Relaxed structures: YCuSi

Films of YCuSi with (11-20) faces were cut to different thicknesses. Each has the bulk's composition, and bare surfaces. Indices refer to the conventional cell of the ordered crystal (P-6m2). The in-plane lattice was held at the bulk's, and all atoms relaxed.

The (11-20) surface of YCuSi (P-6m2), 4.1 Å film, relaxed in r2SCAN:
6
Lattice="4.0603 0 0 0 6.9429 0 0 0 15.0347" pbc="T T F"
Cu 2.03 5.853 6.488
Si 2.03 1.208 6.592
Y 0 3.353 6.775
Y 0 6.825 8.26
Si 2.03 4.68 8.442
Cu 2.03 2.381 8.547

The (11-20) surface of YCuSi (P-6m2), 4.1 Å film, relaxed in PBEsol:
6
Lattice="3.7608 0 0 0 7.0484 0 0 0 15.0347" pbc="T T F"
Si 1.88 1.192 6.541
Cu 1.88 5.928 6.52
Y 0 3.453 6.691
Y 0 6.977 8.344
Cu 1.88 2.404 8.515
Si 1.88 4.716 8.494

The (11-20) surface of YCuSi (P-6m2), 8.1 Å film, relaxed in r2SCAN:
12
Lattice="4.0603 0 0 0 6.9429 0 0 0 19.104" pbc="T T F"
Si 2.03 1.255 6.564
Cu 2.03 5.919 6.644
Y 0 3.343 6.674
Si 2.03 4.572 8.477
Y 0 0 8.559
Cu 2.03 2.268 8.647
Y 0 3.471 10.545
Cu 2.03 5.74 10.457
Si 2.03 1.1 10.627
Y 0 6.814 12.43
Cu 2.03 2.448 12.46
Si 2.03 4.727 12.54

The (11-20) surface of YCuSi (P-6m2), 8.1 Å film, relaxed in PBEsol:
12
Lattice="3.7608 0 0 0 7.0484 0 0 0 19.104" pbc="T T F"
Si 1.88 1.231 6.508
Y 0 3.446 6.616
Cu 1.88 5.989 6.616
Si 1.88 4.642 8.493
Y 0 0.002 8.564
Cu 1.88 2.311 8.605
Y 0 3.526 10.54
Cu 1.88 5.835 10.499
Si 1.88 1.118 10.611
Cu 1.88 2.465 12.488
Y 0 6.97 12.488
Si 1.88 4.756 12.596

The (11-20) surface of YCuSi (P-6m2), 12.2 Å film, relaxed in r2SCAN:
18
Lattice="4.0603 0 0 0 6.9429 0 0 0 23.1733" pbc="T T F"
Si 2.03 1.267 6.548
Y 0 3.37 6.691
Cu 2.03 5.93 6.678
Si 2.03 4.587 8.533
Y 0 0.014 8.581
Cu 2.03 2.269 8.639
Cu 2.03 5.762 10.537
Si 2.03 1.133 10.641
Y 0 3.439 10.557
Si 2.03 4.605 12.532
Cu 2.03 2.291 12.636
Y 0 6.91 12.616
Cu 2.03 5.74 14.534
Si 2.03 1.116 14.641
Y 0 3.485 14.593
Cu 2.03 2.459 16.496
Y 0 6.842 16.483
Si 2.03 4.739 16.626

The (11-20) surface of YCuSi (P-6m2), 12.2 Å film, relaxed in PBEsol:
18
Lattice="3.7608 0 0 0 7.0484 0 0 0 23.1733" pbc="T T F"
Si 1.88 1.248 6.474
Y 0 3.472 6.618
Cu 1.88 6.004 6.63
Si 1.88 4.655 8.521
Y 0 0.014 8.564
Cu 1.88 2.316 8.587
Cu 1.88 5.85 10.543
Si 1.88 1.143 10.611
Y 0 3.493 10.557
Cu 1.88 2.325 12.63
Si 1.88 4.667 12.562
Y 0 7.017 12.616
Y 0 3.538 14.609
Cu 1.88 5.84 14.586
Si 1.88 1.13 14.652
Cu 1.88 2.479 16.543
Y 0 6.996 16.556
Si 1.88 4.772 16.699

The (11-20) surface of YCuSi (P-6m2), 16.3 Å film, relaxed in r2SCAN:
24
Lattice="4.0603 0 0 0 6.9429 0 0 0 27.2427" pbc="T T F"
Si 2.03 1.272 6.575
Y 0 3.368 6.721
Cu 2.03 5.932 6.714
Y 0 0.02 8.602
Si 2.03 4.587 8.575
Cu 2.03 2.273 8.661
Y 0 3.445 10.596
Cu 2.03 5.773 10.575
Si 2.03 1.141 10.659
Cu 2.03 2.304 12.646
Si 2.03 4.616 12.588
Y 0 6.928 12.628
Y 0 3.456 14.614
Cu 2.03 5.775 14.597
Si 2.03 1.145 14.655
Si 2.03 4.613 16.584
Y 0 6.916 16.646
Cu 2.03 2.301 16.668
Y 0 3.491 18.641
Cu 2.03 5.744 18.582
Si 2.03 1.115 18.668
Cu 2.03 2.46 20.529
Y 0 6.84 20.521
Si 2.03 4.743 20.668

The (11-20) surface of YCuSi (P-6m2), 16.3 Å film, relaxed in PBEsol:
24
Lattice="3.7608 0 0 0 7.0484 0 0 0 27.2427" pbc="T T F"
Si 1.88 1.255 6.465
Y 0 3.484 6.608
Cu 1.88 6.009 6.628
Si 1.88 4.664 8.524
Y 0 0.017 8.562
Cu 1.88 2.324 8.576
Si 1.88 1.157 10.599
Y 0 3.498 10.564
Cu 1.88 5.856 10.555
Cu 1.88 2.326 12.626
Si 1.88 4.673 12.583
Y 0 7.028 12.613
Y 0 3.504 14.629
Cu 1.88 5.85 14.617
Si 1.88 1.149 14.66
Si 1.88 4.681 16.644
Cu 1.88 2.332 16.688
Y 0 7.022 16.679
Si 1.88 1.14 18.718
Y 0 3.541 18.681
Cu 1.88 5.849 18.666
Cu 1.88 2.485 20.615
Y 0 7.008 20.635
Si 1.88 4.779 20.777
